Orthorhombic In5GaSbBi5 from first principles

The starting structure is that of InBi (P4/nmm), with 1/6 of the Bi replaced by Sb and 1/6 of the In replaced by Ga in one ordered arrangement.

The geometry is from PBE+D3(BJ) (VASP, 450 eV cutoff) under symmetry constraints.

Computing times, on virtual CPUs of a shared server
Method | k-points | One run
PBE+D3(BJ) (VASP) | 7×7×2 | 3 min on 8 CPUs
One run is the wall time to compute the 12-atom cell from scratch, at fixed geometry with those k-points, plus any analysis of its bands, orbitals and charges, which differs between methods.

The density of states is a broadened average over interpolated bands, and can be 20% or more from the value at the Fermi level itself.

The crystal is orthorhombic (Pmm2). Its primitive cell in POSCAR format:
In5GaSbBi5
1.0
4.8764 0 0
0 0 4.8746
0 -14.3843 0
Ga In Sb Bi
1 5 1 5
Direct
0.5 0.5 0.0004
0 0 0.0005
0.5 0.5 0.3343
0 0 0.3344
0.5 0.5 0.6668
0 0 0.6668
0.5 0 0.4626
0.5 0 0.1292
0 0.5 0.1979
0 0.5 0.532
0.5 0 0.8037
0 0.5 0.8714

Formation energy (eV/atom): PBE+D3(BJ) gives 0.001
Volume per atom (Å³): PBE+D3(BJ) gives 28.49
Density of states within 0.4 eV of E_F (states/eV per atom): PBE+D3(BJ) gives 0.36

It has no band gap in PBE+D3(BJ).